Relaxed structures: InGa7As2Sb6

One point defect at a time was put into InGa7As2Sb6: Ga vacancy (site 6 of 7); Sb vacancy (site 1 of 6). The perfect cell has 32 atoms. Its lattice was held, and the atoms relaxed.

InGa7As2Sb6 (P1), relaxed in r2SCAN:
32
Lattice="-7.1165 2.1485 -0.003 0 8.5939 0 2.5817 4.297 -14.6366" pbc="T T T"
Sb -3.868 8.594 -13.33
Sb -3.868 12.891 -13.33
Ga -1.265 8.594 -12.859
Ga -1.265 12.891 -12.859
Sb -0.632 6.445 -11.443
Sb -0.632 10.742 -11.443
Ga -5.146 8.594 -11.02
Ga -5.146 12.891 -11.02
Sb -4.496 6.445 -9.635
Sb -4.496 10.742 -9.635
Ga -1.91 6.446 -9.108
Ga -1.91 10.743 -9.108
Sb -1.27 4.297 -7.693
Sb -1.27 8.594 -7.693
Ga -5.773 6.445 -7.332
Ga -5.773 10.742 -7.332
Sb -5.142 4.296 -5.945
Sb -5.142 8.593 -5.945
Ga -2.566 4.297 -5.354
Ga -2.566 8.594 -5.354
As -2.092 2.148 -4.086
As -2.092 6.445 -4.086
In 0.514 2.149 -3.532
In 0.514 6.446 -3.532
As -5.812 6.446 -2.207
As -5.812 10.743 -2.207
Ga -3.337 2.149 -1.934
Ga -3.337 6.446 -1.934
Sb -2.583 4.297 -0.566
Sb -2.583 8.594 -0.566
Ga -7.068 6.446 -0.1
Ga -7.068 10.743 -0.1

A neutral Ga vacancy (site 6 of 7) in InGa7As2Sb6 (P1), 32-atom cell, relaxed in r2SCAN:
31
Lattice="-7.1165 2.1485 -0.003 0 8.5939 0 2.5817 4.297 -14.6366" pbc="T T T"
Sb -3.865 8.586 -13.347
Sb -3.887 12.892 -13.328
Ga -1.259 8.59 -12.876
Ga -1.28 12.884 -12.853
Sb -0.633 6.45 -11.419
Sb -0.677 10.725 -11.391
Ga -5.136 8.598 -11.009
Ga 1.939 10.727 -11.001
Sb -4.504 6.433 -9.614
Sb -4.549 10.742 -9.558
Ga -1.916 6.477 -9.054
Ga -1.926 10.695 -8.994
Sb -1.279 4.311 -7.638
Sb -1.464 8.556 -7.452
Ga -5.765 6.517 -7.269
Ga 1.246 8.518 -7.207
Sb -5.126 4.3 -5.956
Sb -4.758 8.602 -5.946
Ga -2.541 4.306 -5.235
As -2.141 2.112 -4.18
As -2.078 6.522 -4.241
In 0.547 6.432 -3.665
In 0.438 2.172 -3.583
As -5.762 6.453 -2.255
As -5.817 10.749 -2.267
Ga -3.268 6.435 -2.07
Ga -3.337 2.169 -2.035
Sb -2.562 4.303 -0.585
Sb -2.608 8.598 -0.589
Ga -7.043 6.446 -0.155
Ga 0.026 8.586 -0.155

A neutral Ga vacancy (site 6 of 7) in InGa7As2Sb6 (P1), 32-atom cell, relaxed in PBEsol:
31
Lattice="-7.0938 2.1412 -0.002 0 8.565 0 2.5754 4.2825 -14.5925" pbc="T T T"
Sb -3.857 8.56 -13.316
Sb -3.877 12.85 -13.282
Ga -1.254 8.562 -12.855
Ga -1.276 12.837 -12.802
Sb -0.628 6.436 -11.377
Sb -0.678 10.677 -11.339
Ga -5.111 8.572 -10.972
Ga -5.158 12.825 -10.953
Sb -4.481 6.415 -9.569
Sb -4.525 10.698 -9.496
Ga -1.898 6.472 -9.008
Ga -1.902 10.624 -8.932
Sb -1.266 4.294 -7.608
Sb -1.481 8.509 -7.329
Ga -5.739 6.524 -7.221
Ga 1.239 8.449 -7.153
Sb -5.102 4.282 -5.946
Sb -4.636 8.57 -5.883
Ga -2.525 4.293 -5.21
As -2.095 6.559 -4.297
As -2.151 10.623 -4.217
In 0.527 6.423 -3.692
In 0.422 2.166 -3.592
As -5.758 6.444 -2.277
As -5.803 10.715 -2.277
Ga -3.325 2.159 -2.052
Ga -3.264 6.428 -2.101
Sb -2.561 4.298 -0.613
Sb -2.613 8.57 -0.591
Ga -7.029 6.432 -0.169
Ga 0.015 8.554 -0.164

A neutral Sb vacancy (site 1 of 6) in InGa7As2Sb6 (P1), 32-atom cell, relaxed in r2SCAN:
31
Lattice="-7.1165 2.1485 -0.003 0 8.5939 0 2.5817 4.297 -14.6366" pbc="T T T"
Ga 2.431 8.333 -14.329
Sb -3.824 12.836 -13.25
Ga -1.202 12.954 -12.741
Ga -1.717 8.557 -12.608
Ga -4.487 8.889 -11.76
Sb -0.366 6.522 -11.468
Sb -0.633 10.739 -11.414
Ga -5.129 12.991 -10.945
Sb -4.412 6.699 -9.88
Sb -4.447 10.748 -9.718
Ga -1.827 6.473 -9.194
Ga -1.89 10.826 -9.073
Sb -1.221 4.369 -7.69
Sb -1.283 8.617 -7.695
Ga -5.689 6.549 -7.488
Ga -5.779 10.719 -7.374
Sb -5.118 4.345 -6.065
Sb -5.153 8.592 -5.901
Ga -2.56 4.315 -5.362
Ga -2.568 8.591 -5.325
As -2.098 2.163 -4.073
As -2.149 6.422 -4.017
In 0.523 2.183 -3.592
In 0.463 6.305 -3.447
As -5.799 10.721 -2.273
As -5.96 6.323 -1.954
Ga -3.318 2.167 -1.894
Ga -3.439 6.359 -1.864
Sb -2.658 8.561 -0.538
Sb -2.839 4.264 -0.328
Ga -0.065 8.202 -0.331

A neutral Sb vacancy (site 1 of 6) in InGa7As2Sb6 (P1), 32-atom cell, relaxed in PBEsol:
31
Lattice="-7.0938 2.1412 -0.002 0 8.565 0 2.5754 4.2825 -14.5925" pbc="T T T"
Ga 2.402 8.261 -14.228
Sb -3.806 12.79 -13.216
Ga -1.196 12.935 -12.671
Ga -1.746 8.434 -12.564
Ga -4.348 8.911 -11.907
Sb -0.258 6.51 -11.377
Sb -0.63 10.668 -11.386
Ga -5.122 12.962 -10.92
Sb -4.419 6.744 -9.892
Sb -4.437 10.678 -9.721
Ga -1.834 6.45 -9.192
Ga -1.887 10.777 -9.053
Sb -1.229 4.357 -7.667
Sb -1.292 8.578 -7.664
Ga -5.675 6.535 -7.501
Ga -5.766 10.66 -7.37
Sb -5.107 4.332 -6.07
Sb -5.151 8.552 -5.864
Ga -2.558 4.301 -5.338
Ga -2.566 8.557 -5.294
As -2.09 2.158 -4.057
As -2.154 6.4 -3.984
In 0.528 2.193 -3.589
In 0.451 6.279 -3.404
As -5.773 10.699 -2.277
Ga -3.303 2.173 -1.878
As -5.961 6.298 -1.907
Ga -3.446 6.34 -1.833
Sb -2.653 8.541 -0.512
Sb -2.839 4.252 -0.282
Ga -0.049 8.211 -0.313
